Monoclinic TiTaWN3 from first principles

The starting structure is that of WN (P-6m2), with 1/3 of the W replaced by Ti and 1/3 of the W replaced by Ta in one ordered arrangement.

Structure relaxed by r2SCAN in the program VASP. Also run on that structure: all-electron LDA (FLEUR). Relaxed separately: the machine-learned potential MACE-MPA-0.

Computing times, on virtual CPUs of a shared Intel Xeon server
Method | k-points | One run
r2SCAN (VASP) | 6×12×5 | not given
r2SCAN (GPAW) | 6×12×5 | 14 min on 8 CPUs
LDA (FLEUR) | 6×12×5 | not given
r2SCAN+rVV10 (VASP) | 6×12×5 | not given
MACE-MPA-0 | n/a | under 1 s on 1 CPU
One run is the wall time to compute the 12-atom cell from scratch, at fixed geometry with those k-points, plus any analysis of its bands, orbitals and charges, which differs between methods.

The density of states is a broadened average over interpolated bands, and can be 20% or more from the value at the Fermi level itself. The k-mesh alone can make changes of about 3% in the density of states, so its trend here is hardly resolved.

The crystal is monoclinic, Pm (No. 6), with a = 5.746 Å, b = 2.892 Å, c = 7.546 Å, β = 102.1°. Its sites are N 1b (0.111, 1/2, 0.948), 1a (0.441, 0, 0.774), 1b (0.782, 1/2, 0.611), 1a (0.113, 0, 0.446), 1b (0.439, 1/2, 0.276), 1a (0.780, 0, 0.112); Ti 1a (0.500, 0, 0.498), 1b (0.833, 1/2, 0.336); Ta 1a (0.832, 0, 0.830), 1b (0.500, 1/2, 0.004); W 1b (0.168, 1/2, 0.662), 1a (0.167, 0, 0.171).

Property | Method and value
Formation energy (eV/atom) | r2SCAN gives −1.242, MACE-MPA-0 gives −0.969
Volume per atom (Å³) | r2SCAN gives 10.22, MACE-MPA-0 gives 10.15
Bulk modulus (GPa) | MACE-MPA-0 gives 336
Density of states within 0.4 eV of E_F (states/eV per atom) | r2SCAN gives 0.18, LDA gives 0.22

It has no band gap in r2SCAN.

At 0 K, MACE-MPA-0 finds no imaginary vibration in a supercell of 24 atoms.